Relaxed structures: HgSO4

In a sheet of HgSO4, one Hg atom in 4 was replaced by Al, Ga or Au. All runs used one cell of 24 atoms, in which the atoms and the in-plane lattice relaxed.

A sheet of HgSO4, relaxed in PBE (VASP):
24
Lattice="-5.2628 6.4033 0 -5.2628 -6.4033 0 0 0 16.1993" pbc="T T F"
O -6.063 -4.371 6.223
O -6.063 -2.032 6.223
O -6.063 2.032 6.223
O -6.063 4.371 6.223
Hg -6.354 0 6.847
Hg -1.092 0 6.847
S -6.57 -3.202 7.052
O -2.781 -3.202 7.117
S -6.57 3.202 7.052
O -2.781 3.202 7.117
O -8.629 0 7.781
O -3.366 0 7.781
O -5.998 -3.202 8.418
O -5.998 3.202 8.418
S -9.202 0 9.147
O -5.412 0 9.083
S -3.939 0 9.147
O -0.15 0 9.083
Hg -3.723 -3.202 9.352
Hg -3.723 3.202 9.352
O -8.694 -1.17 9.976
O -3.431 -1.17 9.976
O -8.694 1.17 9.976
O -3.431 1.17 9.976

Al substituting for Hg in a sheet of HgSO4, 1 in 4, spin-polarized, relaxed in PBE (VASP):
24
Lattice="-5.2928 6.3828 0 -5.2928 -6.3828 0 0 0 16.1993" pbc="T T F"
O -6.198 -4.383 6.134
O -6.198 -1.999 6.134
O -6.257 2.008 6.195
O -6.257 4.375 6.195
S -6.515 -3.191 6.99
S -6.617 3.191 7.04
Hg -6.487 -0.008 7.092
Hg -1.194 0.008 7.092
O -2.859 -3.191 7.182
O -7.864 -3.191 7.52
O -3.443 -0.118 7.757
O -8.735 0.118 7.757
O -5.546 -3.191 8.174
O -6.034 3.191 8.372
Al -3.845 -3.191 8.663
S -3.932 -0.273 9.167
O -5.414 -0.139 9.156
O -0.121 0.139 9.156
S -9.225 0.273 9.167
O -3.589 -1.719 9.614
O -8.882 1.719 9.614
Hg -3.703 3.191 9.96
O -8.583 -0.619 10.129
O -3.291 0.619 10.129

Ga substituting for Hg in a sheet of HgSO4, 1 in 4, spin-polarized, relaxed in PBE (VASP):
24
Lattice="-5.2733 6.3998 0 -5.2733 -6.3998 0 0 0 16.1993" pbc="T T F"
O -6.099 -4.388 6.198
O -6.099 -2.012 6.198
O -6.237 2.017 6.174
O -6.237 4.383 6.174
S -6.506 -3.2 7.025
O -2.924 -3.2 7.045
S -6.65 3.2 6.997
Hg -6.431 0 7.078
Hg -1.157 0 7.078
O -7.904 -3.2 7.412
O -3.403 -0.159 7.752
O -8.676 0.159 7.752
O -5.68 -3.2 8.322
O -6.146 3.2 8.363
Ga -3.836 -3.2 8.687
O -5.369 -6.273 9.155
S -3.887 -0.254 9.169
O -5.369 -0.127 9.155
S -9.161 0.254 9.169
O -3.52 -1.672 9.699
O -8.794 1.672 9.699
Hg -3.743 3.2 9.902
O -8.516 -0.679 10.092
O -3.243 0.679 10.092

Au substituting for Hg in a sheet of HgSO4, 1 in 4, spin-polarized, relaxed in PBE (VASP):
24
Lattice="-5.3813 6.3842 0 -5.3813 -6.3842 0 0 0 16.1993" pbc="T T F"
O -6.286 -4.358 6.127
O -6.286 -2.026 6.127
O -6.379 2.025 6.305
O -6.379 4.359 6.305
Hg -6.528 -0.048 6.873
Hg -1.146 0.048 6.873
S -6.814 -3.192 6.966
O -2.918 3.192 6.968
S -6.713 3.192 7.203
O -2.817 -3.192 7.477
O -8.819 0.043 7.734
O -3.438 -0.043 7.734
O -6.28 -3.192 8.33
O -5.972 3.192 8.463
S -9.383 0.024 9.101
O -5.474 -0.02 9.055
S -4.002 -0.024 9.101
O -0.093 0.02 9.055
Hg -3.618 3.192 9.289
Au -3.575 -3.192 9.582
O -3.481 -1.183 9.942
O -8.858 -1.144 9.918
O -3.477 1.144 9.918
O -8.862 1.183 9.942
